Relaxed structures: In3Ga5N4As4

The amount of Zn in In3Ga5N4As4 was varied, by putting it in place of one Ga atom (site 2 of 5) in cells of 48 and 16 atoms. In each cell the atoms and the lattice relaxed.

In3Ga5N4As4 (P3m1), relaxed in r2SCAN (our DFT code):
{"group": "P3m1", "cell": {"a": 3.701, "c": 24.823}, "sites": [["As", "1b", "1/3", "2/3", 0.0998], ["As", "1b", "1/3", "2/3", 0.3382], ["As", "1c", "2/3", "1/3", 0.4747], ["As", "1c", "2/3", "1/3", 0.9413], ["Ga", "1b", "1/3", "2/3", 0.2386], ["Ga", "1b", "1/3", "2/3", 0.7467], ["Ga", "1c", "2/3", "1/3", 0.1405], ["Ga", "1c", "2/3", "1/3", 0.3769], ["Ga", "1c", "2/3", "1/3", 0.8406], ["In", "1b", "1/3", "2/3", 0.5287], ["In", "1b", "1/3", "2/3", 0.9957], ["In", "1c", "2/3", "1/3", 0.6408], ["N", "1b", "1/3", "2/3", 0.6152], ["N", "1b", "1/3", "2/3", 0.8245], ["N", "1c", "2/3", "1/3", 0.2189], ["N", "1c", "2/3", "1/3", 0.7289]]}

In3Ga5N4As4 (P3m1), relaxed in PBEsol (our DFT code):
{"group": "P3m1", "cell": {"a": 3.682, "c": 24.862}, "sites": [["As", "1b", "1/3", "2/3", 0.0994], ["As", "1b", "1/3", "2/3", 0.3375], ["As", "1c", "2/3", "1/3", 0.4747], ["As", "1c", "2/3", "1/3", 0.9409], ["Ga", "1b", "1/3", "2/3", 0.2375], ["Ga", "1b", "1/3", "2/3", 0.7467], ["Ga", "1c", "2/3", "1/3", 0.1406], ["Ga", "1c", "2/3", "1/3", 0.377], ["Ga", "1c", "2/3", "1/3", 0.8404], ["In", "1b", "1/3", "2/3", 0.5297], ["In", "1b", "1/3", "2/3", 0.9959], ["In", "1c", "2/3", "1/3", 0.6413], ["N", "1b", "1/3", "2/3", 0.6157], ["N", "1b", "1/3", "2/3", 0.8246], ["N", "1c", "2/3", "1/3", 0.2189], ["N", "1c", "2/3", "1/3", 0.7292]]}

In3Ga5N4As4 (P3m1), relaxed in GAM (VASP):
{"group": "P3m1", "cell": {"a": 3.821, "c": 25.381}, "sites": [["As", "1b", "1/3", "2/3", 0.0997], ["As", "1b", "1/3", "2/3", 0.3393], ["As", "1c", "2/3", "1/3", 0.4759], ["As", "1c", "2/3", "1/3", 0.9434], ["Ga", "1b", "1/3", "2/3", 0.2387], ["Ga", "1b", "1/3", "2/3", 0.7473], ["Ga", "1c", "2/3", "1/3", 0.1395], ["Ga", "1c", "2/3", "1/3", 0.3768], ["Ga", "1c", "2/3", "1/3", 0.8424], ["In", "1b", "1/3", "2/3", 0.5277], ["In", "1b", "1/3", "2/3", 0.995], ["In", "1c", "2/3", "1/3", 0.6402], ["N", "1b", "1/3", "2/3", 0.6139], ["N", "1b", "1/3", "2/3", 0.8247], ["N", "1c", "2/3", "1/3", 0.218], ["N", "1c", "2/3", "1/3", 0.7274]]}

In3Ga5N4As4 (P3m1), relaxed in r2SCAN+D3(BJ)-ATM+SOC (our DFT code):
{"group": "P3m1", "cell": {"a": 3.686, "c": 24.753}, "sites": [["As", "1b", "1/3", "2/3", 0.0997], ["As", "1b", "1/3", "2/3", 0.3381], ["As", "1c", "2/3", "1/3", 0.4745], ["As", "1c", "2/3", "1/3", 0.9412], ["Ga", "1b", "1/3", "2/3", 0.2385], ["Ga", "1b", "1/3", "2/3", 0.7467], ["Ga", "1c", "2/3", "1/3", 0.1405], ["Ga", "1c", "2/3", "1/3", 0.377], ["Ga", "1c", "2/3", "1/3", 0.8407], ["In", "1b", "1/3", "2/3", 0.5286], ["In", "1b", "1/3", "2/3", 0.9958], ["In", "1c", "2/3", "1/3", 0.6408], ["N", "1b", "1/3", "2/3", 0.6152], ["N", "1b", "1/3", "2/3", 0.8247], ["N", "1c", "2/3", "1/3", 0.219], ["N", "1c", "2/3", "1/3", 0.729]]}

Zn substituting for Ga (site 2 of 5) in In3Ga5N4As4 (P3m1), 6.67% Zn, relaxed in r2SCAN (our DFT code):
{"group": "P31m", "cell": {"a": 6.383, "c": 24.921}, "sites": [["As", "1a", 0, 0, 0.1055], ["As", "1a", 0, 0, 0.3361], ["As", "2b", "1/3", "2/3", 0.0967], ["As", "2b", "1/3", "2/3", 0.3379], ["As", "3c", 0, 0.3222, 0.9411], ["As", "3c", 0, 0.3331, 0.4742], ["Ga", "1a", 0, 0, 0.7466], ["Ga", "2b", "1/3", "2/3", 0.2377], ["Ga", "2b", "1/3", "2/3", 0.7471], ["Ga", "3c", 0, 0.3305, 0.3762], ["Ga", "3c", 0, 0.3319, 0.8404], ["Ga", "3c", 0, 0.3447, 0.1413], ["In", "1a", 0, 0, 0.002], ["In", "1a", 0, 0, 0.5297], ["In", "2b", "1/3", "2/3", 0.5295], ["In", "2b", "1/3", "2/3", 0.9939], ["In", "3c", 0, 0.3336, 0.6415], ["N", "1a", 0, 0, 0.6157], ["N", "1a", 0, 0, 0.8239], ["N", "2b", "1/3", "2/3", 0.6155], ["N", "2b", "1/3", "2/3", 0.8247], ["N", "3c", 0, 0.3337, 0.7296], ["N", "3c", 0, 0.3645, 0.2181], ["Zn", "1a", 0, 0, 0.2375]]}

Zn substituting for Ga (site 2 of 5) in In3Ga5N4As4 (P3m1), 6.67% Zn, relaxed in PBEsol (our DFT code):
{"group": "P31m", "cell": {"a": 6.346, "c": 24.985}, "sites": [["As", "1a", 0, 0, 0.1055], ["As", "1a", 0, 0, 0.3351], ["As", "2b", "1/3", "2/3", 0.0963], ["As", "2b", "1/3", "2/3", 0.3379], ["As", "3c", 0, 0.3193, 0.9404], ["As", "3c", 0, 0.3329, 0.4743], ["Ga", "1a", 0, 0, 0.7462], ["Ga", "2b", "1/3", "2/3", 0.2381], ["Ga", "2b", "1/3", "2/3", 0.7467], ["Ga", "3c", 0, 0.329, 0.3768], ["Ga", "3c", 0, 0.3321, 0.8396], ["Ga", "3c", 0, 0.3452, 0.1421], ["In", "1a", 0, 0, 0.0028], ["In", "1a", 0, 0, 0.5304], ["In", "2b", "1/3", "2/3", 0.5301], ["In", "2b", "1/3", "2/3", 0.9933], ["In", "3c", 0, 0.3337, 0.6416], ["N", "1a", 0, 0, 0.616], ["N", "1a", 0, 0, 0.8237], ["N", "2b", "1/3", "2/3", 0.6157], ["N", "2b", "1/3", "2/3", 0.8246], ["N", "3c", 0, 0.3339, 0.7292], ["N", "3c", 0, 0.3607, 0.2187], ["Zn", "1a", 0, 0, 0.2367]]}

Zn substituting for Ga (site 2 of 5) in In3Ga5N4As4 (P3m1), 6.67% Zn, relaxed in r2SCAN+D3(BJ)-ATM+SOC (our DFT code):
{"group": "P31m", "cell": {"a": 6.358, "c": 24.852}, "sites": [["As", "1a", 0, 0, 0.1051], ["As", "1a", 0, 0, 0.3359], ["As", "2b", "1/3", "2/3", 0.0966], ["As", "2b", "1/3", "2/3", 0.338], ["As", "3c", 0, 0.3226, 0.9408], ["As", "3c", 0, 0.3331, 0.4741], ["Ga", "1a", 0, 0, 0.7465], ["Ga", "2b", "1/3", "2/3", 0.2381], ["Ga", "2b", "1/3", "2/3", 0.7469], ["Ga", "3c", 0, 0.3301, 0.3764], ["Ga", "3c", 0, 0.332, 0.8403], ["Ga", "3c", 0, 0.3444, 0.1416], ["In", "1a", 0, 0, 0.0017], ["In", "1a", 0, 0, 0.5296], ["In", "2b", "1/3", "2/3", 0.5294], ["In", "2b", "1/3", "2/3", 0.9938], ["In", "3c", 0, 0.3336, 0.6414], ["N", "1a", 0, 0, 0.6158], ["N", "1a", 0, 0, 0.8239], ["N", "2b", "1/3", "2/3", 0.6156], ["N", "2b", "1/3", "2/3", 0.8247], ["N", "3c", 0, 0.3338, 0.7296], ["N", "3c", 0, 0.3637, 0.2184], ["Zn", "1a", 0, 0, 0.2375]]}

Zn substituting for Ga (site 2 of 5) in In3Ga5N4As4 (P3m1), 6.67% Zn, relaxed in HSE06 (our DFT code):
{"group": "P31m", "cell": {"a": 6.368, "c": 25.015}, "sites": [["As", "1a", 0, 0, 0.1056], ["As", "1a", 0, 0, 0.3364], ["As", "2b", "1/3", "2/3", 0.0962], ["As", "2b", "1/3", "2/3", 0.3376], ["As", "3c", 0, 0.3204, 0.9413], ["As", "3c", 0, 0.3333, 0.4747], ["Ga", "1a", 0, 0, 0.7466], ["Ga", "2b", "1/3", "2/3", 0.2373], ["Ga", "2b", "1/3", "2/3", 0.7471], ["Ga", "3c", 0, 0.331, 0.3766], ["Ga", "3c", 0, 0.3318, 0.8406], ["Ga", "3c", 0, 0.3456, 0.1414], ["In", "1a", 0, 0, 0.003], ["In", "1a", 0, 0, 0.5303], ["In", "2b", "1/3", "2/3", 0.5302], ["In", "2b", "1/3", "2/3", 0.9939], ["In", "3c", 0, 0.3336, 0.6413], ["N", "1a", 0, 0, 0.6158], ["N", "1a", 0, 0, 0.8236], ["N", "2b", "1/3", "2/3", 0.6156], ["N", "2b", "1/3", "2/3", 0.8244], ["N", "3c", 0, 0.3337, 0.7286], ["N", "3c", 0, 0.3656, 0.2178], ["Zn", "1a", 0, 0, 0.2374]]}

Zn substituting for Ga (site 2 of 5) in In3Ga5N4As4 (P3m1), 20% Zn, relaxed in r2SCAN (our DFT code):
16
Lattice="3.6543 0 0 -1.8271 3.1647 0 0 0 25.2808" pbc="T T T"
As 0 2.11 2.46
Ga 1.827 1.055 3.634
N 1.827 1.055 5.485
Zn 0 2.11 5.915
As 0 2.11 8.496
Ga 1.827 1.055 9.557
As 1.827 1.055 12.04
In 0 2.11 13.437
N 0 2.11 15.593
In 1.827 1.055 16.242
N 1.827 1.055 18.431
Ga 0 2.11 18.895
N 0 2.11 20.829
Ga 1.827 1.055 21.269
As 1.827 1.055 23.753
In 0 2.11 25.172

Zn substituting for Ga (site 2 of 5) in In3Ga5N4As4 (P3m1), 20% Zn, relaxed in PBEsol (our DFT code):
16
Lattice="3.626 0 0 -1.813 3.1402 0 0 0 25.3661" pbc="T T T"
As 0 2.093 2.465
Ga 1.813 1.047 3.662
N 1.813 1.047 5.519
Zn 0 2.093 5.919
As 0 2.093 8.494
Ga 1.813 1.047 9.599
As 1.813 1.047 12.074
In 0 2.093 13.508
N 0 2.093 15.65
In 1.813 1.047 16.309
N 1.813 1.047 18.499
Ga 0 2.093 18.952
N 0 2.093 20.898
Ga 1.813 1.047 21.319
As 1.813 1.047 23.819
In 0 2.093 25.267

Zn substituting for Ga (site 2 of 5) in In3Ga5N4As4 (P3m1), 20% Zn, relaxed in GAM (VASP):
16
Lattice="3.7746 0 0 -1.8873 3.2689 0 0 0 25.9293" pbc="T T T"
As 0 2.179 2.496
Ga 1.887 1.09 3.666
N 1.887 1.09 5.554
Zn 0 2.179 6.038
As 0 2.179 8.784
Ga 1.887 1.09 9.847
As 1.887 1.09 12.436
In 0 2.179 13.803
N 0 2.179 16
In 1.887 1.09 16.658
N 1.887 1.09 18.872
Ga 0 2.179 19.375
N 0 2.179 21.347
Ga 1.887 1.09 21.828
As 1.887 1.09 24.395
In 0 2.179 25.783

Zn substituting for Ga (site 2 of 5) in In3Ga5N4As4 (P3m1), 20% Zn, relaxed in r2SCAN+D3(BJ)-ATM+SOC (our DFT code):
16
Lattice="3.6379 0 0 -1.8189 3.1505 0 0 0 25.2299" pbc="T T T"
As 0 2.1 2.454
Ga 1.819 1.05 3.63
N 1.819 1.05 5.478
Zn 0 2.1 5.902
As 0 2.1 8.47
Ga 1.819 1.05 9.539
As 1.819 1.05 12.009
In 0 2.1 13.411
N 0 2.1 15.56
In 1.819 1.05 16.211
N 1.819 1.05 18.397
Ga 0 2.1 18.858
N 0 2.1 20.79
Ga 1.819 1.05 21.226
As 1.819 1.05 23.703
In 0 2.1 25.125

Zn substituting for Ga (site 2 of 5) in In3Ga5N4As4 (P3m1), 20% Zn, relaxed in HSE06 (our DFT code):
16
Lattice="3.6472 0 0 -1.8236 3.1585 0 0 0 25.4116" pbc="T T T"
As 0 2.106 2.436
Ga 1.824 1.053 3.637
N 1.824 1.053 5.484
Zn 0 2.106 5.91
As 0 2.106 8.558
Ga 1.824 1.053 9.641
As 1.824 1.053 12.144
In 0 2.106 13.542
N 0 2.106 15.696
In 1.824 1.053 16.338
N 1.824 1.053 18.518
Ga 0 2.106 18.996
N 0 2.106 20.928
Ga 1.824 1.053 21.375
As 1.824 1.053 23.865
In 0 2.106 25.284
